Relaxed structures: Na2MnGeO4

One point defect at a time was put into Na2MnGeO4: Na vacancy (site 1 of 2); Mn vacancy; Ge vacancy. The perfect cell has 32 atoms. Its lattice was held, and the atoms relaxed.

A neutral Na vacancy (site 1 of 2) in Na2MnGeO4 (Pc), 32-atom cell, spin-polarized, relaxed in r2SCAN:
31
Lattice="-5.4033 -5.7551 -0.0048 5.4033 -5.7551 0.0048 -5.391 0 7.095" pbc="T T T"
Na -0.114 -10.594 0.012
Ge 2.851 -6.845 0.01
O -0.946 -6.981 0.18
O -0.799 -1.321 0.169
O 2.077 -7.467 1.461
O -3.423 -7.393 1.451
Na -2.732 -9.626 1.705
Na -2.639 -3.925 1.679
Mn 0.062 -7.532 1.779
Mn 0.081 -1.878 1.806
O -0.363 -9.54 2.016
O -0.44 -3.691 2.263
O -5.716 -6.415 3.344
O -0.375 -6.378 3.418
Ge -5.313 -4.687 3.454
Na -2.668 -0.99 3.55
Na -2.693 -6.701 3.587
Ge 0.077 -4.684 3.613
O -3.553 -10.353 3.717
O -3.572 -4.557 3.696
O -6.178 -3.989 4.807
O -0.615 -3.996 5.07
Mn -2.633 -9.724 5.334
Na -5.375 -1.954 5.286
Na -5.354 -7.529 5.357
Mn -2.635 -3.913 5.367
O -3.111 -1.951 5.631
O -3.043 -7.751 5.671
O -8.58 -5.106 6.867
O -2.749 -5.121 6.937
Ge -8.049 -6.782 7.058

A neutral Na vacancy (site 1 of 2) in Na2MnGeO4 (Pc), 32-atom cell, spin-polarized, relaxed in PBEsol:
31
Lattice="-5.4133 -5.7478 -0.0051 5.4133 -5.7478 0.0051 -5.4006 0 7.0865" pbc="T T T"
Na -0.089 -10.574 0.013
Ge 2.838 -6.831 0.004
O -0.926 -7.006 0.19
O -0.817 -1.295 0.183
O -3.427 -7.394 1.46
O 2.044 -7.444 1.463
Na -2.751 -9.614 1.705
Na -2.625 -3.904 1.669
Mn 0.059 -7.528 1.779
Mn 0.078 -1.859 1.812
O -0.361 -9.5 2.005
O -0.426 -3.671 2.249
O -5.73 -6.395 3.337
O -0.369 -6.387 3.389
Ge -5.322 -4.662 3.455
Na -2.666 -0.991 3.547
Na -2.693 -6.696 3.579
Ge 0.079 -4.681 3.6
O -3.556 -10.344 3.734
O -3.567 -4.532 3.698
O -6.197 -3.966 4.812
O -0.655 -4.014 5.064
Mn -2.629 -9.716 5.334
Na -5.363 -7.538 5.339
Na -5.374 -1.947 5.299
Mn -2.637 -3.921 5.357
O -3.1 -1.981 5.62
O -3.058 -7.76 5.657
O -8.573 -5.105 6.851
O -2.794 -5.097 6.904
Ge -8.051 -6.794 7.057

A neutral Mn vacancy in Na2MnGeO4 (Pc), 32-atom cell, spin-polarized, relaxed in r2SCAN:
31
Lattice="-5.4033 -5.7551 -0.0048 5.4033 -5.7551 0.0048 -5.391 0 7.095" pbc="T T T"
Ge 2.774 -6.993 0.119
O -0.907 -6.767 0.25
O -0.804 -1.3 0.302
O -3.497 -7.472 1.259
Na -2.786 -9.614 1.417
O 1.969 -7.715 1.485
Mn 0.161 -1.696 1.824
Mn -0.064 -7.594 1.869
Na -2.65 -4.065 1.859
O -0.659 -9.532 2.004
O -0.201 -3.679 2.19
O -5.947 -6.462 3.253
O -3.234 -10.607 3.411
Ge -5.599 -4.684 3.433
O -0.388 -6.294 3.492
Ge 0.399 -4.732 3.469
Na -2.736 -1.299 3.495
O -3.925 -4.438 3.684
Na -2.535 -5.831 4.583
O -6.458 -4.142 4.917
O -4.94 -9.686 5.048
Mn -2.949 -9.719 5.125
Na -5.653 -7.599 5.311
Na -5.256 -2.09 5.266
O -2.983 -1.822 5.569
O -2.894 -7.868 5.701
O -3.009 -5.349 6.882
O -8.497 -4.986 6.927
Na -5.286 -4.756 6.929
Ge -8.027 -6.681 6.975
Na -5.478 -10.529 7.088

A neutral Mn vacancy in Na2MnGeO4 (Pc), 32-atom cell, spin-polarized, relaxed in PBEsol:
31
Lattice="-5.4133 -5.7478 -0.0051 5.4133 -5.7478 0.0051 -5.4006 0 7.0865" pbc="T T T"
Ge 2.806 -7.033 0.075
O -0.79 -1.556 0.17
O -0.89 -6.729 0.327
Na -2.753 -9.507 1.387
O -3.535 -7.275 1.359
O 1.987 -7.661 1.506
Mn -0.012 -7.602 1.848
Mn 0.099 -1.766 1.798
Na -2.743 -4.037 1.889
O -0.603 -9.516 1.973
O -0.307 -3.715 2.17
O -5.815 -6.438 3.303
O -3.256 -10.54 3.359
O -0.36 -6.361 3.448
Ge 0.37 -4.76 3.432
Ge -5.598 -4.646 3.459
Na -2.662 -1.232 3.516
O -3.96 -4.24 3.824
Na -2.626 -5.879 4.5
O -6.548 -4.108 4.906
O -4.985 -9.757 5.045
Mn -3.014 -9.723 5.109
Na -5.114 -2.179 5.183
Na -5.629 -7.636 5.363
O -2.907 -1.798 5.613
O -3.096 -7.866 5.672
O -2.84 -5.341 6.869
O -8.493 -4.903 6.903
Na -5.329 -4.707 6.932
Na -5.589 -10.645 7.045
Ge -8.033 -6.609 7.017

A neutral Ge vacancy in Na2MnGeO4 (Pc), 32-atom cell, spin-polarized, relaxed in r2SCAN:
31
Lattice="-5.4033 -5.7551 -0.0048 5.4033 -5.7551 0.0048 -5.391 0 7.095" pbc="T T T"
O -0.792 -7.22 0.095
Ge -2.527 -6.863 0.05
Ge 2.742 -6.724 0.056
O -0.918 -0.909 0.297
O -0.091 -3.364 1.296
O 1.964 -7.394 1.48
O -3.254 -7.337 1.59
Mn 0.175 -1.687 1.651
Mn 0.031 -7.791 1.798
Na -3.112 -9.629 1.871
Na -2.3 -3.742 1.893
O -0.545 -9.602 2.042
O -5.625 -6.415 3.243
O -0.114 -7.14 3.389
Ge -5.324 -4.699 3.462
O -3.59 -4.433 3.633
Na -2.316 -6.464 3.674
Na -3.335 -0.735 3.712
O -3.447 -9.954 4.092
Na -5.173 -8.183 4.766
O -6.042 -4.176 4.983
O -1.183 -4.215 5.05
Mn -2.824 -3.884 5.389
Mn -2.492 -9.626 5.469
Na -5.503 -1.97 5.518
O -2.935 -7.709 5.711
O -3.217 -1.96 5.778
O -3.189 -5.07 6.9
Na -5.43 -10.395 6.968
O -8.171 -5.107 7
Na -5.451 -5.059 7.001

A neutral Ge vacancy in Na2MnGeO4 (Pc), 32-atom cell, spin-polarized, relaxed in PBEsol:
31
Lattice="-5.4133 -5.7478 -0.0051 5.4133 -5.7478 0.0051 -5.4006 0 7.0865" pbc="T T T"
O -0.776 -7.248 0.11
Ge -2.514 -6.857 0.071
Ge 2.721 -6.71 0.062
O -0.941 -0.907 0.317
O -0.063 -3.332 1.254
O 1.916 -7.294 1.521
O -3.251 -7.327 1.618
Mn 0.211 -1.658 1.612
Mn 0.025 -7.783 1.814
Na -3.093 -9.609 1.851
Na -2.293 -3.682 1.884
O -0.576 -9.574 2.019
O -5.567 -6.406 3.194
O -0.115 -7.21 3.433
Ge -5.336 -4.672 3.444
O -3.603 -4.346 3.635
Na -2.3 -6.436 3.705
Na -3.4 -0.702 3.741
O -3.432 -9.898 4.063
Na -5.158 -8.241 4.659
O -1.205 -4.3 4.979
O -6.112 -4.236 4.979
Mn -2.803 -3.859 5.375
Mn -2.501 -9.636 5.469
Na -5.512 -2.047 5.572
O -2.993 -7.742 5.738
O -3.217 -1.962 5.78
O -3.175 -5.032 6.855
Na -5.49 -10.361 6.955
O -8.142 -5.085 7.021
Na -5.447 -5.074 6.993
